Tetragonal Mg4NiCu from first principles

Mg4NiCu was modelled from Mg4PtCu (I422) by replacing Pt by Ni.

Structure relaxed by r2SCAN in a DFT program. Relaxed separately: the hybrid HSE06, PBEsol and the machine-learned potential PET-OMat-S.

Computing times, on virtual CPUs of a shared Intel Xeon server
Method | k-points | One run
r2SCAN | 9×9×9 | 2.7 min on 1 CPU
PBEsol | 9×9×9 | 82 s on 1 CPU
HSE06 | 7×7×7 | 3.1 min on 4 CPUs
PET-OMat-S | n/a | under 1 s on 1 CPU
One run is the wall time to compute the 6-atom cell from scratch, at fixed geometry with those k-points, plus any analysis of its bands, orbitals and charges, which differs between methods.

The properties listed below are for a state with no moment on Ni. HSE06 tends to make a metal's bands too wide and its moments too large, so a GGA is often nearer to measurement. The density of states is a broadened average over interpolated bands, and can be 20% or more from the value at the Fermi level itself.

The crystal is tetragonal (I422). Its primitive cell in POSCAR format:
Mg4NiCu
1.0
-3.158 3.158 2.5947
3.158 -3.158 2.5947
3.158 3.158 -2.5947
Mg Cu Ni
4 1 1
Direct
0.0788 0.5788 0.1576
0.5788 0.4212 0.5
0.4212 0.9212 0.8424
0.9212 0.0788 0.5
0.5 0.5 0
0 0 0

At 0 K, r2SCAN finds no imaginary vibration at the zone centre.

Property | Method and value
Formation energy (eV/atom) | r2SCAN gives −0.102, HSE06 gives −0.134, PBEsol gives −0.115, PET-OMat-S gives −0.136
Volume per atom (Å³) | r2SCAN gives 17.25, HSE06 gives 17.57, PBEsol gives 17.14, PET-OMat-S gives 17.48
Bulk modulus (GPa) | HSE06 gives 59, PBEsol gives 64, PET-OMat-S gives 57
Density of states at E_F (states/eV per atom) | r2SCAN gives 0.49, HSE06 gives 0.40, PBEsol gives 0.51
Shear modulus (GPa) | PBEsol gives 29, PET-OMat-S gives 26
Debye temperature from elasticity (K) | PBEsol gives 367, PET-OMat-S gives 351

It has no band gap in r2SCAN, and the states at the Fermi level are mainly Mg p, Ni d and Mg s. It has none in HSE06 either. With 13×13×13 k-points in place of 9×9×9, r2SCAN gives a density of states at E_F of 0.44 states/eV per atom. The force field EAM has no result, as it relaxes the crystal to another structure.